Crystal record: Ti5Fe (C2/m)

This crystal was derived from Zr5Fe (C2/m) by replacing Zr by Ti.

PBEsol: plane-wave DFT (VASP), gave the structure
SevenNet-l3i5: machine-learned potential, relaxed for itself
r2SCAN: meta-GGA DFT (VASP), at the PBEsol geometry

Computing times, on virtual CPUs of a shared AMD EPYC server
Method | k-points | One run
PBEsol (VASP) | 13×13×6 | 2.2 min on 8 CPUs
r2SCAN (VASP) | 13×13×6 | 5.4 min on 8 CPUs
SevenNet-l3i5 | n/a | under 1 s on 1 CPU
One run is the wall time to compute the 6-atom cell from scratch, at fixed geometry with those k-points, plus any analysis of its bands, orbitals and charges, which differs between methods.

The properties listed below are for a state with no moment on Fe. The density of states is a broadened average over interpolated bands, and can be 20% or more from the value at the Fermi level itself.

Property | PBEsol | SevenNet-l3i5 | r2SCAN
Formation energy (eV/atom) | −0.124 | −0.138 | n/a
Volume per atom (Å³) | 15.10 | 15.78 | n/a
Bulk modulus (GPa) | n/a | 118 | n/a
Density of states at E_F (states/eV per atom) | 1.34 | n/a | 1.20

It has no band gap in PBEsol, and the states at the Fermi level are mainly Ti d. The force field EAM has no result, as it relaxes the crystal to another structure.

At 0 K, SevenNet-l3i5 finds no imaginary vibration in a supercell of 48 atoms.

The crystal is monoclinic (C2/m). Its primitive cell in fractional coordinates:
a, b, c = 5.122, 5.122, 6.605 Å; α, β, γ = 108.69°, 108.69°, 33.7°
Fe 0 0 0.5
Ti 0 0 0
Ti 0.3294 0.3294 0.1849
Ti 0.6706 0.6706 0.8151
Ti 0.3568 0.3568 0.6412
Ti 0.6432 0.6432 0.3588